Trigonal Li4BiFe3O8 from first principles

The starting structure is that of Li4BiNi3O8 (R-3m), with Ni replaced by Fe.

VASP relaxed the atoms and the lattice in PBE+U, with PBE PAW potentials (Li_sv, O, Fe_pv, Bi), a 520 eV cutoff, Gaussian smearing of 0.05 eV, U = 5.3 eV on Fe d and 5×5×5 k-points along the computed cell's own vectors. r2SCAN was run once at that geometry, with no U, from the same starting spins. The spins are collinear and spin–orbit coupling is left out, so no moment has an orbital part. An atom's moment is the part within a sphere round it, so the atoms' moments needn't add up to the cell's. In a test, such moments on V to Ni lay typically 0.2 to 0.4 μB from measured ordered moments. In a test, a search of spin orders like the one below ended with antiparallel spins for three in four known antiferromagnets, and with parallel ones for seven in eight ferromagnets.

Computing times, on virtual CPUs of a shared server
Method | k-points | Work | Runs | Total CPU time
PBE+U (VASP) | 5×5×5 | 1 cell of 16 atoms, relaxed | 5 | 44 min
r2SCAN (VASP) | 5×5×5 | 1 cell of 16 atoms, fixed geometry | 1 | 36 min
A total includes any relaxation, mostly from another method's geometry, and further runs for band edges, spin states, other properties or references, whose cells and meshes can differ.

The PBE+U formation energy is against the pure elements, each relaxed by the same method but with no U on Fe. It includes the fitted corrections of Wang et al. (2021) that the Materials Project uses: −0.687 eV for each O and −2.256 eV for each Fe. In a test on known compounds, such values lay typically 0.05 eV per atom from measured enthalpies, and over 0.18 in one case of ten. It doesn't show whether the crystal is stable against other compounds.

The crystal is trigonal (R-3m). Its 16-atom cell in extended XYZ format, in Å:
16
Lattice="3.1351 1.8101 4.9483 -3.1351 1.8101 4.9483 0 -3.6201 4.9483" pbc="T T T"
Li -1.568 0.905 2.474
Li 0 -1.81 2.474
Li 1.568 0.905 2.474
Li 0 0 7.422
O -1.414 0.816 6.094
O 0 -1.632 6.094
O 1.414 0.816 6.094
O 0 0 11.057
O 0 0 3.788
O -1.414 -0.816 8.751
O 0 1.632 8.751
O 1.414 -0.816 8.751
Fe -1.568 -0.905 4.948
Fe 0 1.81 4.948
Fe 1.568 -0.905 4.948
Bi 0 0 0

Spin moments in μB, in the same order of atoms:
PBE+U: 0.00 0.00 0.00 0.00 0.19 0.00 0.00 0.09 0.09 0.00 0.00 0.19 4.25 4.25 −4.24 0.00
r2SCAN: 0.00 0.00 0.00 0.00 0.24 0.01 0.01 0.12 0.12 0.01 0.01 0.24 4.07 4.07 −4.05 0.00

Property | Method and value
Net spin moment of the 16-atom cell | PBE+U gives 5.00 μB, r2SCAN gives 5.00 μB
Formation energy | PBE+U gives −1.812 eV/atom
Volume | PBE+U gives 10.53 Å³ per atom

In PBE+U the state given has antiparallel spins that don't cancel, and a gap at the computed k-points. Its spins started with sizes of 5 μB on Fe. The crystal was first relaxed from a start with parallel spins, and one other pattern of signs was then tried at that geometry. That lay 3 meV per atom of Fe below the first state, so it was relaxed in its turn and is the one given. The first had parallel spins, with a net moment of 15.00 μB for this cell. So small a difference leaves the true order open. The relaxation kept the symmetry of the atoms and their starting spins. Any distortions of under 0.02 Å were then averaged out.